Relaxed structures: Sn

In pure Sn, every Sn atom was replaced by Si or Ge. Each began in the structure of Sn, and the atoms and the lattice relaxed within its symmetry.

Sn (Im-3m), unstable to distortion according to a learned potential, relaxed in WC (ABINIT):
{"group": "Im-3m", "cell": {"a": 3.748}, "sites": [["Sn", "2a", 0, 0, 0]]}

Sn (Im-3m), unstable to distortion according to a learned potential, relaxed in MS2 (GPAW):
{"group": "Im-3m", "cell": {"a": 3.72}, "sites": [["Sn", "2a", 0, 0, 0]]}

Sn (Im-3m), unstable to distortion according to a learned potential, relaxed in OFR2 (VASP):
{"group": "Im-3m", "cell": {"a": 3.739}, "sites": [["Sn", "2a", 0, 0, 0]]}

Sn (Im-3m), unstable to distortion according to a learned potential, relaxed in HSE06 (VASP):
{"group": "Im-3m", "cell": {"a": 3.768}, "sites": [["Sn", "2a", 0, 0, 0]]}

Si (Im-3m), unstable to distortion according to a learned potential, relaxed in r2SCAN (VASP):
{"group": "Im-3m", "cell": {"a": 3.045}, "sites": [["Si", "2a", 0, 0, 0]]}

Si (Im-3m), unstable to distortion according to a learned potential, relaxed in WC (ABINIT):
{"group": "Im-3m", "cell": {"a": 3.064}, "sites": [["Si", "2a", 0, 0, 0]]}

Si (Im-3m), unstable to distortion according to a learned potential, relaxed in MS2 (GPAW):
{"group": "Im-3m", "cell": {"a": 3.054}, "sites": [["Si", "2a", 0, 0, 0]]}

Si (Im-3m), unstable to distortion according to a learned potential, relaxed in OFR2 (VASP):
{"group": "Im-3m", "cell": {"a": 3.065}, "sites": [["Si", "2a", 0, 0, 0]]}

Si (Im-3m), unstable to distortion according to a learned potential, relaxed in HSE06 (VASP):
{"group": "Im-3m", "cell": {"a": 3.059}, "sites": [["Si", "2a", 0, 0, 0]]}

Ge (Im-3m), unstable to distortion according to a learned potential, relaxed in r2SCAN (VASP):
{"group": "Im-3m", "cell": {"a": 3.342}, "sites": [["Ge", "2a", 0, 0, 0]]}

Ge (Im-3m), unstable to distortion according to a learned potential, relaxed in PBEsol (VASP):
{"group": "Im-3m", "cell": {"a": 3.32}, "sites": [["Ge", "2a", 0, 0, 0]]}

Ge (Im-3m), unstable to distortion according to a learned potential, relaxed in WC (ABINIT):
{"group": "Im-3m", "cell": {"a": 3.331}, "sites": [["Ge", "2a", 0, 0, 0]]}

Ge (Im-3m), unstable to distortion according to a learned potential, relaxed in MS2 (GPAW):
{"group": "Im-3m", "cell": {"a": 3.301}, "sites": [["Ge", "2a", 0, 0, 0]]}

Ge (Im-3m), unstable to distortion according to a learned potential, relaxed in OFR2 (VASP):
{"group": "Im-3m", "cell": {"a": 3.322}, "sites": [["Ge", "2a", 0, 0, 0]]}

Ge (Im-3m), unstable to distortion according to a learned potential, relaxed in HSE06 (VASP):
{"group": "Im-3m", "cell": {"a": 3.35}, "sites": [["Ge", "2a", 0, 0, 0]]}
